Relaxed structures: NaZn15O16

A second Na atom was put on Zn sites at different distances from the first, in Na-doped ZnO. All runs used one cell of 32 atoms, in which the atoms and the lattice relaxed.

NaZn15O16 (I-43m), relaxed in r2SCAN:
{"group": "I-43m", "cell": {"a": 9.138}, "sites": [["Na", "2a", 0, 0, 0], ["O", "8c", 0.1381, 0.1381, 0.1381], ["O", "24g", 0.1234, 0.1234, 0.6253], ["Zn", "6b", 0, 0, 0.5], ["Zn", "24g", 0.0007, 0.2507, 0.2507]]}

NaZn15O16 (I-43m), relaxed in PBEsol:
{"group": "I-43m", "cell": {"a": 9.131}, "sites": [["Na", "2a", 0, 0, 0], ["O", "8c", 0.1383, 0.1383, 0.1383], ["O", "24g", 0.1234, 0.1234, 0.6255], ["Zn", "6b", 0, 0, 0.5], ["Zn", "24g", 0.0009, 0.2508, 0.2508]]}

NaZn15O16 (I-43m), relaxed in r2SCAN+D3(BJ)-ATM:
{"group": "I-43m", "cell": {"a": 9.117}, "sites": [["Na", "2a", 0, 0, 0], ["O", "8c", 0.138, 0.138, 0.138], ["O", "24g", 0.1235, 0.1235, 0.6252], ["Zn", "6b", 0, 0, 0.5], ["Zn", "24g", 0.0006, 0.2506, 0.2506]]}

NaZn7O8 (Fmm2), close pair, relaxed in r2SCAN:
{"group": "Fmm2", "cell": {"a": 12.905, "b": 13.011, "c": 9.212}, "sites": [["Na", "8d", 0.1258, 0, 0.1302], ["O", "4a", 0, 0, 0.498], ["O", "4a", 0, 0, 0.973], ["O", "8b", 0.25, 0.25, 0.0029], ["O", "8c", 0, 0.2464, 0.0029], ["O", "8d", 0.2379, 0, 0.4846], ["O", "16e", 0.1241, 0.1409, 0.264], ["O", "16e", 0.1262, 0.1236, 0.7462], ["Zn", "8c", 0, 0.1247, 0.8715], ["Zn", "8c", 0, 0.1279, 0.3785], ["Zn", "8d", 0.1253, 0, 0.6221], ["Zn", "16e", 0.1251, 0.2493, 0.6256], ["Zn", "16e", 0.2498, 0.1261, 0.875]]}

NaZn7O8 (Fmm2), close pair, relaxed in PBEsol:
{"group": "Fmm2", "cell": {"a": 12.896, "b": 13.005, "c": 9.208}, "sites": [["Na", "8d", 0.1259, 0, 0.1197], ["O", "4a", 0, 0, 0.277], ["O", "4a", 0, 0, 0.7525], ["O", "8b", 0.25, 0.25, 0.247], ["O", "8c", 0, 0.2461, 0.247], ["O", "8d", 0.2377, 0, 0.7658], ["O", "16e", 0.124, 0.1411, 0.9858], ["O", "16e", 0.1263, 0.1235, 0.5038], ["Zn", "8c", 0, 0.1245, 0.3787], ["Zn", "8c", 0, 0.1283, 0.8712], ["Zn", "8d", 0.1252, 0, 0.6282], ["Zn", "16e", 0.125, 0.2492, 0.6242], ["Zn", "16e", 0.2499, 0.1262, 0.375]]}

NaZn7O8 (Fmm2), close pair, relaxed in r2SCAN+D3(BJ)-ATM:
{"group": "Fmm2", "cell": {"a": 12.875, "b": 12.98, "c": 9.19}, "sites": [["Na", "8d", 0.1257, 0, 0.1303], ["O", "4a", 0, 0, 0.498], ["O", "4a", 0, 0, 0.9735], ["O", "8b", 0.25, 0.25, 0.0028], ["O", "8c", 0, 0.2465, 0.0028], ["O", "8d", 0.2381, 0, 0.4848], ["O", "16e", 0.1242, 0.1407, 0.2639], ["O", "16e", 0.1261, 0.1237, 0.7462], ["Zn", "8c", 0, 0.1247, 0.8716], ["Zn", "8c", 0, 0.1278, 0.3784], ["Zn", "8d", 0.1254, 0, 0.6222], ["Zn", "16e", 0.125, 0.2494, 0.6255], ["Zn", "16e", 0.2496, 0.126, 0.875]]}

NaZn7O8 (P-4m2), far pair, relaxed in r2SCAN:
{"group": "P-4m2", "cell": {"a": 6.489, "c": 4.583}, "sites": [["Na", "1a", 0, 0, 0], ["O", "4j", 0, 0.2724, 0.2777], ["O", "4k", 0.2519, 0.5, 0.7564], ["Zn", "1b", 0.5, 0.5, 0], ["Zn", "2g", 0, 0.5, 0.0044], ["Zn", "4i", 0.2513, 0.2513, 0.5]]}

NaZn7O8 (P-4m2), far pair, relaxed in PBEsol:
{"group": "P-4m2", "cell": {"a": 6.482, "c": 4.585}, "sites": [["Na", "1a", 0, 0, 0], ["O", "4j", 0, 0.2726, 0.2783], ["O", "4k", 0.2518, 0.5, 0.7567], ["Zn", "1b", 0.5, 0.5, 0], ["Zn", "2g", 0, 0.5, 0.0049], ["Zn", "4i", 0.2515, 0.2515, 0.5]]}

NaZn7O8 (P-4m2), far pair, relaxed in r2SCAN+D3(BJ)-ATM:
{"group": "P-4m2", "cell": {"a": 6.479, "c": 4.565}, "sites": [["Na", "1a", 0, 0, 0], ["O", "4j", 0, 0.2722, 0.2773], ["O", "4k", 0.252, 0.5, 0.7562], ["Zn", "1b", 0.5, 0.5, 0], ["Zn", "2g", 0, 0.5, 0.004], ["Zn", "4i", 0.2511, 0.2511, 0.5]]}
